Crystal record: Ge5SSe4 (I4/m)

This crystal was derived from Pb5SSe4 (I4/m; itself made from PbSe by substitution) by replacing Pb by Ge.

Method
Structure relaxed by PBEsol in the program GPAW. Relaxed separately: the machine-learned potential PET-OMat-S and r2SCAN (VASP).

Computing times, on virtual CPUs of a shared Intel Xeon server
Method | k-points | One run
PBEsol (GPAW) | 6×6×6 | 4 min on 2 CPUs
r2SCAN (VASP) | 6×6×6 | not given
HSE06 (VASP) | 6×6×6 | not given
PET-OMat-S | n/a | under 1 s on 1 CPU
One run is the wall time to compute the 10-atom cell from scratch, at fixed geometry with those k-points, plus any analysis of its bands, orbitals and charges, which differs between methods. HSE06 (VASP) takes its exact exchange from every second k-point along each axis.

A machine-learned potential finds that this structure, once disturbed, distorts and gains at least 26 meV per atom. The formation energy's elemental references include the S8 molecule.

Properties
Formation energy (eV/atom): PBEsol gives −0.256, PET-OMat-S gives −0.198, r2SCAN gives −0.135
Volume per atom (Å³): PBEsol gives 20.95, PET-OMat-S gives 22.25, r2SCAN gives 21.64

Stability
At 0 K, PET-OMat-S finds it unstable, with imaginary vibration at the zone centre (down to 124i cm⁻¹).

Structure
The crystal is tetragonal (I4/m). Its primitive cell in JSON:
{"lattice_angstrom": [[-4.3581, 4.3581, 2.7577], [4.3581, -4.3581, 2.7577], [4.3581, 4.3581, -2.7577]], "species": ["S", "Se", "Se", "Se", "Se", "Ge", "Ge", "Ge", "Ge", "Ge"], "fractional": [[0.5, 0.5, 0.0], [0.3002, 0.0981, 0.3984], [0.9019, 0.3002, 0.2021], [0.0981, 0.6998, 0.7979], [0.6998, 0.9019, 0.6016], [0.0, 0.0, 0.0], [0.5977, 0.2072, 0.8049], [0.2072, 0.4023, 0.6095], [0.7928, 0.5977, 0.3905], [0.4023, 0.7928, 0.1951]]}